Crystal record: CoNiCuSn2 (P3m1)

CoNiCuSn2 was derived from CoNiCuAl2 (P3m1; itself made from Cu2Al3 by substitution) by replacing Al by Sn.

Method
r2SCAN: meta-GGA DFT (our DFT code), gave the structure
HSE06: hybrid DFT (our DFT code), relaxed for itself
PBEsol: plane-wave DFT (our DFT code), relaxed for itself

Computing times, on virtual CPUs of a shared AMD EPYC server
Method | k-points | One run
r2SCAN (our DFT code) | 11×11×8 | 71 s on 1 CPU
r2SCAN (VASP) | 11×11×8 | not given
PBEsol (our DFT code) | 11×11×8 | 45 s on 1 CPU
OFR2 (VASP) | 11×11×8 | not given
LAK (VASP) | 11×11×8 | not given
HSE06 (our DFT code) | 9×9×7 | 57 s on 6 CPUs
HSE12s+SOC (our DFT code) | 9×9×7 | 8 min on 16 CPUs
RPA@r2SCAN (VASP) | n/a | not given
PBEsol+DMFT (w2dynamics) | 14×14×10 | not given
One run is the wall time to compute the 5-atom cell from scratch, at fixed geometry with those k-points, plus any analysis of its bands, orbitals and charges, which differs between methods. The RPA's time for a cell covers about twenty starts of its program, on the primitive cell and several k-meshes, which count as one run. DMFT's k-points and times are for primitive cells, which can have fewer atoms, and one run covers its bands and all the iterations of its loop.

The properties listed below are for a state with no moment on Co or Ni. HSE06 tends to make a metal's bands too wide and its moments too large, so a GGA is often nearer to measurement. The density of states is a broadened average over interpolated bands, and can be 20% or more from the value at the Fermi level itself. A review of the runs doubts the density of states and volume per atom from HSE12s+SOC (our DFT code), as this method may have relaxed the cell to another structure than the given one. A review of the runs doubts the density of states and volume per atom from HSE12s+SOC (our DFT code), as the cell may not be fully relaxed.

Structure
The crystal is trigonal (P3m1). Its primitive cell in JSON:
{"lattice_angstrom": [[0.0, 3.6161, 2.0878], [0.0, -3.6161, 2.0878], [5.1479, 0.0, 0.0]], "species": ["Sn", "Sn", "Co", "Ni", "Cu"], "fractional": [[0.0, 0.0, 0.1561], [0.6667, 0.3333, 0.5835], [0.3333, 0.6667, 0.3426], [0.6667, 0.3333, 0.0736], [0.3333, 0.6667, 0.8442]]}

Stability
At 0 K, r2SCAN finds no imaginary vibration at the zone centre. The RPA's numerical error is about 5 meV per atom in a crystal with a clear gap and 15 in one without, or at times three times that, so it doesn't resolve smaller differences. Its formation energies count from magnetic elements whose own energies can be 0.1 to 0.2 eV per atom off. In RPA@r2SCAN (VASP), at the r2SCAN geometry, this crystal's formation energy from the elements is −0.089 eV/atom.

Properties
Property | Method and value
Formation energy (eV/atom) | r2SCAN gives 0.005, HSE06 gives 0.033, PBEsol gives −0.125
Volume per atom (Å³) | r2SCAN gives 15.55, HSE06 gives 15.50, PBEsol gives 15.35
Bulk modulus (GPa) | HSE06 gives 135, PBEsol gives 141
Density of states at E_F (states/eV per atom) | r2SCAN gives 0.55, HSE06 gives 0.38, PBEsol gives 0.57
Shear modulus (GPa) | HSE06 gives 60, PBEsol gives 60

It has no band gap in r2SCAN. It has none in HSE06 either. LAK in the program VASP disagrees on the formation energy, giving 0.156 eV/atom. Dynamical mean-field theory (PBEsol+DMFT in w2dynamics; U = 7.3 eV and J = 0.88 eV on Co d; U = 8.5 eV and J = 0.93 eV on Ni d) describes the paramagnet at 600 K. Such results depend on U and J. The paramagnet is a Fermi liquid. It has a mass enhancement of 1.4 and no large unscreened d moment.